TbV2Ir3 (Imma)

The starting structure is that of NdIr3Si2 (Imma), with Nd replaced by Tb, and Si replaced by V.

VASP relaxed the atoms and the lattice in PBE, with PBE PAW potentials (V_pv, Tb_3, Ir), a 520 eV cutoff, Gaussian smearing of 0.1 eV and 6×6×6 k-points along the computed cell's own vectors. The spins are collinear and spin–orbit coupling is left out, so no moment has an orbital part. An atom's moment is the part within a sphere round it, so the atoms' moments needn't add up to the cell's. In a test, a search of spin orders like the one below ended with antiparallel spins for three in four known antiferromagnets, and with parallel ones for seven in eight ferromagnets.

Computing times, on virtual CPUs of a shared server
Method | k-points | Work | Runs | Total CPU time
PBE (VASP) | 6×6×6 | 1 cell of 12 atoms, relaxed | 10 | 7.6 h
A total includes any relaxation, mostly from another method's geometry, and further runs for band edges, spin states, other properties or references, whose cells and meshes can differ.

The 4f electrons of Tb are frozen in the core, as in Tb³⁺, so no computed moment includes theirs. By Hund's rules the free ion has 9 μB, from spin and orbit together, and a crystal's field can lower that. The PBE formation energy is against the pure elements, each relaxed by the same method, and has no fitted corrections. In a test on known compounds, such values lay typically 0.05 eV per atom from measured enthalpies, and over 0.18 in one case of ten. It doesn't show whether the crystal is stable against other compounds.

The crystal is orthorhombic, Imma (No. 74), with a = 7.679 Å, b = 9.508 Å, c = 5.617 Å. These and the sites are of the conventional cell, and the computed one has 12 atoms.

Element | Site | Position | Spin moment in PBE, without the 4f electrons of Tb (μB)
V | 8h | 0, 0.0850, 0.1834 | 0.21
Tb | 4e | 0, 1/4, 0.6999 | 0.01
Ir | 4c | 1/4, 1/4, 1/4 | 0.00
Ir | 8f | 0.2914, 0, 0 | 0.00

Property | Method and value
Net spin moment of the 12-atom cell, without the 4f electrons of Tb | PBE gives 0.95 μB
Formation energy | PBE gives −0.483 eV/atom
Volume | PBE gives 17.09 Å³ per atom

In PBE the state given has parallel spins, and no gap or one of under 0.1 eV. Its spins started with sizes of 2.5 μB on V. The crystal was first relaxed from a start with parallel spins, and two other patterns of signs were then tried at that geometry. The first state is the one given. The nearest other had no atom with a moment of 0.1 μB or more, with a net moment of 0.00 μB for this cell, and lay 2 meV per atom of V above it. So small a difference leaves the true order open. The relaxation kept the symmetry of the atoms and their starting spins. Any distortions of under 0.02 Å were then averaged out.